Relaxed structures: Cs4Au6S5

A uniaxial stress strained Cs4Au6S5 along [0001]. Positive strain is tensile. The atoms and the rest of the lattice relaxed, so that the only stress is the imposed one.

Cs4Au6S5 (P31m), relaxed in PBEsol:
{"group": "P31m", "cell": {"a": 10.237, "c": 5.325}, "sites": [["Au", "6d", 0.1703, 0.453, 0.9232], ["Cs", "1a", 0, 0, 0.1606], ["Cs", "3c", 0, 0.5921, 0.4493], ["S", "2b", "1/3", "2/3", 0.145], ["S", "3c", 0, 0.2458, 0.6981]]}

Cs4Au6S5 (P31m), +0.5% uniaxial strain along [0001], relaxed in PBEsol:
{"group": "P31m", "cell": {"a": 10.221, "c": 5.35}, "sites": [["Au", "6d", 0.1704, 0.4532, 0.9233], ["Cs", "1a", 0, 0, 0.1579], ["Cs", "3c", 0, 0.5921, 0.45], ["S", "2b", "1/3", "2/3", 0.1453], ["S", "3c", 0, 0.2461, 0.698]]}

Cs4Au6S5 (P31m), +0.5% uniaxial strain along [0001], relaxed in r2SCAN:
{"group": "P31m", "cell": {"a": 10.375, "c": 5.393}, "sites": [["Au", "6d", 0.1708, 0.4532, 0.9226], ["Cs", "1a", 0, 0, 0.1667], ["Cs", "3c", 0, 0.5938, 0.4486], ["S", "2b", "1/3", "2/3", 0.1399], ["S", "3c", 0, 0.2476, 0.7014]]}

Cs4Au6S5 (P31m), +1% uniaxial strain along [0001], relaxed in PBEsol:
{"group": "P31m", "cell": {"a": 10.206, "c": 5.377}, "sites": [["Au", "6d", 0.1705, 0.4532, 0.9233], ["Cs", "1a", 0, 0, 0.1559], ["Cs", "3c", 0, 0.5918, 0.4506], ["S", "2b", "1/3", "2/3", 0.1452], ["S", "3c", 0, 0.2462, 0.698]]}

Cs4Au6S5 (P31m), +1% uniaxial strain along [0001], relaxed in r2SCAN:
{"group": "P31m", "cell": {"a": 10.358, "c": 5.42}, "sites": [["Au", "6d", 0.1709, 0.4532, 0.9226], ["Cs", "1a", 0, 0, 0.1649], ["Cs", "3c", 0, 0.5938, 0.4492], ["S", "2b", "1/3", "2/3", 0.1399], ["S", "3c", 0, 0.2476, 0.7013]]}

Cs4Au6S5 (P31m), +1.5% uniaxial strain along [0001], relaxed in PBEsol:
{"group": "P31m", "cell": {"a": 10.191, "c": 5.404}, "sites": [["Au", "6d", 0.1706, 0.4532, 0.9234], ["Cs", "1a", 0, 0, 0.1534], ["Cs", "3c", 0, 0.5917, 0.4512], ["S", "2b", "1/3", "2/3", 0.1453], ["S", "3c", 0, 0.2464, 0.698]]}

Cs4Au6S5 (P31m), +1.5% uniaxial strain along [0001], relaxed in r2SCAN:
{"group": "P31m", "cell": {"a": 10.342, "c": 5.447}, "sites": [["Au", "6d", 0.171, 0.4533, 0.9227], ["Cs", "1a", 0, 0, 0.1627], ["Cs", "3c", 0, 0.5937, 0.4498], ["S", "2b", "1/3", "2/3", 0.1401], ["S", "3c", 0, 0.2478, 0.7012]]}

Cs4Au6S5 (P31m), +1.5% uniaxial strain along [0001], other dimensions held, relaxed in PBEsol:
{"group": "P31m", "cell": {"a": 10.237, "c": 5.404}, "sites": [["Au", "6d", 0.1704, 0.4535, 0.9232], ["Cs", "1a", 0, 0, 0.1538], ["Cs", "3c", 0, 0.5908, 0.4507], ["S", "2b", "1/3", "2/3", 0.1431], ["S", "3c", 0, 0.2468, 0.7003]]}

Cs4Au6S5 (P31m), +1.5% uniaxial strain along [0001], other dimensions held, relaxed in r2SCAN:
{"group": "P31m", "cell": {"a": 10.39, "c": 5.447}, "sites": [["Au", "6d", 0.1709, 0.4535, 0.9224], ["Cs", "1a", 0, 0, 0.1639], ["Cs", "3c", 0, 0.5926, 0.4492], ["S", "2b", "1/3", "2/3", 0.1375], ["S", "3c", 0, 0.2481, 0.7037]]}
